Relaxed structures: Sr3Zn4Si2

In Sr3Zn4Si2, every Zn atom was replaced by Li, Ag or Cd. Each began in the structure of Sr3Zn4Si2, and the atoms and the lattice relaxed within its symmetry.

Sr3Li4Si2 (C2/m), relaxed in PBEsol (VASP):
{"group": "C2/m", "cell": {"a": 10.37, "b": 4.925, "c": 9.385, "beta": 112.4}, "sites": [["Li", "4i", 0.0281, 0, 0.6859], ["Li", "4i", 0.1623, 0.5, 0.013], ["Si", "4i", 0.0716, 0.5, 0.253], ["Sr", "2a", 0, 0, 0], ["Sr", "4i", 0.1977, 0.5, 0.6266]]}

Sr3Ag4Si2 (C2/m), relaxed in PBEsol (VASP):
{"group": "C2/m", "cell": {"a": 11.536, "b": 4.485, "c": 8.848, "beta": 101.93}, "sites": [["Ag", "4i", 0.0572, 0, 0.3774], ["Ag", "4i", 0.2134, 0.5, 0.0685], ["Si", "4i", 0.1008, 0.5, 0.2829], ["Sr", "2a", 0, 0, 0], ["Sr", "4i", 0.1692, 0.5, 0.6622]]}

Sr3Cd4Si2 (C2/m), relaxed in PBEsol (VASP):
{"group": "C2/m", "cell": {"a": 11.735, "b": 4.614, "c": 9.223, "beta": 107.93}, "sites": [["Cd", "4i", 0.0438, 0, 0.3737], ["Cd", "4i", 0.2207, 0.5, 0.0667], ["Si", "4i", 0.1038, 0.5, 0.2707], ["Sr", "2a", 0, 0, 0], ["Sr", "4i", 0.1735, 0.5, 0.653]]}

Sr3Ag4Si2 (C2/m), held on the lattice of Sr3Zn4Si2, relaxed in r2SCAN (VASP):
{"group": "C2/m", "cell": {"a": 11.722, "b": 4.315, "c": 8.784, "beta": 100.81}, "sites": [["Ag", "4i", 0.0552, 0, 0.3787], ["Ag", "4i", 0.214, 0.5, 0.0702], ["Si", "4i", 0.1022, 0.5, 0.2823], ["Sr", "2a", 0, 0, 0], ["Sr", "4i", 0.1699, 0.5, 0.6618]]}

Sr3Ag4Si2 (C2/m), held on the lattice of Sr3Zn4Si2, relaxed in PBEsol (VASP):
{"group": "C2/m", "cell": {"a": 11.517, "b": 4.299, "c": 8.699, "beta": 101.84}, "sites": [["Ag", "4i", 0.0561, 0, 0.3797], ["Ag", "4i", 0.2136, 0.5, 0.0688], ["Si", "4i", 0.1018, 0.5, 0.2809], ["Sr", "2a", 0, 0, 0], ["Sr", "4i", 0.1693, 0.5, 0.6625]]}
